Relaxed structures: BaSi

Films of BaSi with (100) faces were cut to different thicknesses. Each has the bulk's composition, and bare surfaces. The in-plane lattice was held at the bulk's, and all atoms relaxed.

The (100) surface of BaSi (Cmcm), 5.0 Å film, relaxed in PBEsol (VASP):
8
Lattice="11.8916 0 0 0 4.0816 0 0 0 15.4753" pbc="T T F"
Ba 2.13 1.02 6.09
Ba 9.761 3.061 6.09
Si 5.313 1.02 7.542
Si 6.578 3.061 7.542
Si 11.259 1.02 7.934
Si 0.633 3.061 7.934
Ba 8.076 1.02 9.385
Ba 3.815 3.061 9.385

The (100) surface of BaSi (Cmcm), 7.4 Å film, relaxed in PBEsol (VASP):
12
Lattice="11.8916 0 0 0 4.0816 0 0 0 17.9506" pbc="T T F"
Ba 1.802 1.02 6.583
Ba 10.09 3.061 6.583
Si 5.305 1.02 6.668
Si 6.587 3.061 6.668
Ba 7.714 1.02 8.975
Si 11.2 1.02 8.975
Si 0.692 3.061 8.975
Ba 4.177 3.061 8.975
Si 5.305 1.02 11.283
Si 6.587 3.061 11.283
Ba 1.802 1.02 11.367
Ba 10.09 3.061 11.367
